Relaxed structures: SiGe

Films of SiGe with (001) faces were cut to different thicknesses. Hydrogen caps every broken bond. The in-plane lattice was held at the bulk's, and all atoms relaxed.

SiGe (Pmma), relaxed in LDA (GPAW):
{"group": "Pmma", "cell": {"a": 3.896, "b": 3.905, "c": 5.502}, "sites": [["Ge", "2f", 0.25, 0.5, 0.3694], ["Si", "2e", 0.25, 0, 0.1198]]}

The (001) surface of SiGe (Pmma), 5.5 Å film, hydrogen-capped, relaxed in LDA (GPAW):
8
Lattice="3.8965 0 0 0 3.9054 0 0 0 18.9174" pbc="T T F"
H 2.189 1.953 6.506
H 3.656 1.953 6.506
Ge 0.974 1.953 7.456
Si 0.974 0 8.801
Si 2.922 0 10.117
Ge 2.922 1.953 11.461
H 0.241 1.953 12.411
H 1.707 1.953 12.411

The (001) surface of SiGe (Pmma), 11.0 Å film, hydrogen-capped, relaxed in LDA (GPAW):
12
Lattice="3.8965 0 0 0 3.9054 0 0 0 24.4199" pbc="T T F"
H 2.191 1.953 6.51
H 3.654 1.953 6.51
Ge 0.974 1.953 7.459
Si 0.974 0 8.807
Si 2.922 0 10.124
Ge 2.922 1.953 11.493
Ge 0.974 1.953 12.926
Si 0.974 0 14.296
Si 2.922 0 15.613
Ge 2.922 1.953 16.96
H 0.242 1.953 17.91
H 1.706 1.953 17.91

The (001) surface of SiGe (Pmma), 16.5 Å film, hydrogen-capped, relaxed in LDA (GPAW):
16
Lattice="3.8965 0 0 0 3.9054 0 0 0 29.9224" pbc="T T F"
H 2.191 1.953 6.513
H 3.654 1.953 6.513
Ge 0.974 1.953 7.462
Si 0.974 0 8.81
Si 2.922 0 10.126
Ge 2.922 1.953 11.497
Ge 0.974 1.953 12.931
Si 0.974 0 14.303
Si 2.922 0 15.62
Ge 2.922 1.953 16.992
Ge 0.974 1.953 18.426
Si 0.974 0 19.796
Si 2.922 0 21.112
Ge 2.922 1.953 22.46
H 0.243 1.953 23.41
H 1.706 1.953 23.41

The (001) surface of SiGe (Pmma), 22.0 Å film, hydrogen-capped, relaxed in LDA (GPAW):
20
Lattice="3.8965 0 0 0 3.9054 0 0 0 35.4248" pbc="T T F"
H 2.191 1.953 6.515
H 3.654 1.953 6.515
Ge 0.974 1.953 7.465
Si 0.974 0 8.813
Si 2.922 0 10.129
Ge 2.922 1.953 11.5
Ge 0.974 1.953 12.934
Si 0.974 0 14.306
Si 2.922 0 15.622
Ge 2.922 1.953 16.996
Ge 0.974 1.953 18.429
Si 0.974 0 19.803
Si 2.922 0 21.119
Ge 2.922 1.953 22.491
Ge 0.974 1.953 23.924
Si 0.974 0 25.295
Si 2.922 0 26.612
Ge 2.922 1.953 27.96
H 0.243 1.953 28.909
H 1.706 1.953 28.909
